Relaxed structures: Si

Hydrostatic pressure was applied to Si. The atoms and the lattice relaxed at each pressure.

Si (P21/m), relaxed in r2SCAN (VASP):
{"group": "P2_1/m", "cell": {"a": 6.133, "b": 3.846, "c": 9.088, "beta": 105.02}, "sites": [["Si", "2e", 0.0426, 0.75, 0.309], ["Si", "2e", 0.088, 0.75, 0.0604], ["Si", "2e", 0.1937, 0.75, 0.7027], ["Si", "2e", 0.3865, 0.75, 0.5053], ["Si", "2e", 0.3966, 0.75, 0.9643]]}

Si (P21/m), relaxed in PBEsol (VASP):
{"group": "P2_1/m", "cell": {"a": 6.133, "b": 3.844, "c": 9.056, "beta": 105.14}, "sites": [["Si", "2e", 0.0419, 0.75, 0.311], ["Si", "2e", 0.0871, 0.75, 0.0615], ["Si", "2e", 0.1938, 0.75, 0.7025], ["Si", "2e", 0.3876, 0.75, 0.5059], ["Si", "2e", 0.396, 0.75, 0.9649]]}

Si (P21/m), relaxed in rVV10 (Quantum ESPRESSO):
{"group": "P2_1/m", "cell": {"a": 6.187, "b": 3.883, "c": 9.171, "beta": 105.05}, "sites": [["Si", "2e", 0.0426, 0.75, 0.3088], ["Si", "2e", 0.0884, 0.75, 0.0603], ["Si", "2e", 0.1939, 0.75, 0.7028], ["Si", "2e", 0.3866, 0.75, 0.5052], ["Si", "2e", 0.397, 0.75, 0.9644]]}

Si (P21/m), at 2 GPa, relaxed in r2SCAN (VASP):
{"group": "P2_1/m", "cell": {"a": 6.094, "b": 3.819, "c": 9.019, "beta": 105.15}, "sites": [["Si", "2e", 0.0425, 0.75, 0.3101], ["Si", "2e", 0.0882, 0.75, 0.0612], ["Si", "2e", 0.1942, 0.75, 0.7024], ["Si", "2e", 0.3874, 0.75, 0.5057], ["Si", "2e", 0.3965, 0.75, 0.9645]]}

Si (P21/m), at 2 GPa, relaxed in PBEsol (VASP):
{"group": "P2_1/m", "cell": {"a": 6.094, "b": 3.815, "c": 8.982, "beta": 105.32}, "sites": [["Si", "2e", 0.0417, 0.75, 0.3124], ["Si", "2e", 0.0872, 0.75, 0.0626], ["Si", "2e", 0.1945, 0.75, 0.7022], ["Si", "2e", 0.3887, 0.75, 0.5066], ["Si", "2e", 0.3957, 0.75, 0.9654]]}

Si (P21/m), at 2 GPa, relaxed in rVV10 (Quantum ESPRESSO):
{"group": "P2_1/m", "cell": {"a": 6.144, "b": 3.852, "c": 9.093, "beta": 105.2}, "sites": [["Si", "2e", 0.0425, 0.75, 0.31], ["Si", "2e", 0.0886, 0.75, 0.0612], ["Si", "2e", 0.1945, 0.75, 0.7025], ["Si", "2e", 0.3875, 0.75, 0.5057], ["Si", "2e", 0.3969, 0.75, 0.9646]]}

Si (P21/m), at 4 GPa, relaxed in r2SCAN (VASP):
{"group": "P2_1/m", "cell": {"a": 6.06, "b": 3.794, "c": 8.955, "beta": 105.3}, "sites": [["Si", "2e", 0.0424, 0.75, 0.3111], ["Si", "2e", 0.0884, 0.75, 0.062], ["Si", "2e", 0.1947, 0.75, 0.7022], ["Si", "2e", 0.3882, 0.75, 0.5062], ["Si", "2e", 0.3964, 0.75, 0.9648]]}

Si (P21/m), at 4 GPa, relaxed in PBEsol (VASP):
{"group": "P2_1/m", "cell": {"a": 6.061, "b": 3.789, "c": 8.914, "beta": 105.52}, "sites": [["Si", "2e", 0.0415, 0.75, 0.3139], ["Si", "2e", 0.0873, 0.75, 0.0637], ["Si", "2e", 0.1951, 0.75, 0.7021], ["Si", "2e", 0.3898, 0.75, 0.5074], ["Si", "2e", 0.3954, 0.75, 0.9661]]}

Si (P21/m), at 4 GPa, relaxed in rVV10 (Quantum ESPRESSO):
{"group": "P2_1/m", "cell": {"a": 6.105, "b": 3.824, "c": 9.022, "beta": 105.35}, "sites": [["Si", "2e", 0.0424, 0.75, 0.3111], ["Si", "2e", 0.0888, 0.75, 0.062], ["Si", "2e", 0.195, 0.75, 0.7023], ["Si", "2e", 0.3884, 0.75, 0.5063], ["Si", "2e", 0.3967, 0.75, 0.9649]]}

Si (P21/m), at 6 GPa, relaxed in r2SCAN (VASP):
{"group": "P2_1/m", "cell": {"a": 6.029, "b": 3.77, "c": 8.896, "beta": 105.45}, "sites": [["Si", "2e", 0.0422, 0.75, 0.3122], ["Si", "2e", 0.0885, 0.75, 0.0629], ["Si", "2e", 0.1952, 0.75, 0.702], ["Si", "2e", 0.3891, 0.75, 0.5068], ["Si", "2e", 0.3961, 0.75, 0.9652]]}

Si (P21/m), at 6 GPa, relaxed in PBEsol (VASP):
{"group": "P2_1/m", "cell": {"a": 6.031, "b": 3.766, "c": 8.848, "beta": 105.74}, "sites": [["Si", "2e", 0.0412, 0.75, 0.3155], ["Si", "2e", 0.0872, 0.75, 0.0649], ["Si", "2e", 0.1958, 0.75, 0.7022], ["Si", "2e", 0.3911, 0.75, 0.5083], ["Si", "2e", 0.3949, 0.75, 0.9671]]}

Si (P21/m), at 6 GPa, relaxed in rVV10 (Quantum ESPRESSO):
{"group": "P2_1/m", "cell": {"a": 6.071, "b": 3.799, "c": 8.957, "beta": 105.52}, "sites": [["Si", "2e", 0.0422, 0.75, 0.3122], ["Si", "2e", 0.0889, 0.75, 0.0629], ["Si", "2e", 0.1955, 0.75, 0.7021], ["Si", "2e", 0.3893, 0.75, 0.5069], ["Si", "2e", 0.3965, 0.75, 0.9653]]}

Si (P21/m), at 8 GPa, relaxed in r2SCAN (VASP):
{"group": "P2_1/m", "cell": {"a": 6.001, "b": 3.749, "c": 8.84, "beta": 105.62}, "sites": [["Si", "2e", 0.0421, 0.75, 0.3133], ["Si", "2e", 0.0886, 0.75, 0.0637], ["Si", "2e", 0.1956, 0.75, 0.7019], ["Si", "2e", 0.39, 0.75, 0.5075], ["Si", "2e", 0.3959, 0.75, 0.9657]]}

Si (P21/m), at 8 GPa, relaxed in PBEsol (VASP):
{"group": "P2_1/m", "cell": {"a": 6.008, "b": 3.743, "c": 8.783, "beta": 106.03}, "sites": [["Si", "2e", 0.0408, 0.75, 0.3174], ["Si", "2e", 0.0869, 0.75, 0.0664], ["Si", "2e", 0.1967, 0.75, 0.7025], ["Si", "2e", 0.3926, 0.75, 0.5097], ["Si", "2e", 0.3943, 0.75, 0.9687]]}

Si (P21/m), at 8 GPa, relaxed in rVV10 (Quantum ESPRESSO):
{"group": "P2_1/m", "cell": {"a": 6.04, "b": 3.775, "c": 8.895, "beta": 105.69}, "sites": [["Si", "2e", 0.042, 0.75, 0.3134], ["Si", "2e", 0.089, 0.75, 0.0639], ["Si", "2e", 0.196, 0.75, 0.702], ["Si", "2e", 0.3903, 0.75, 0.5076], ["Si", "2e", 0.3962, 0.75, 0.9659]]}
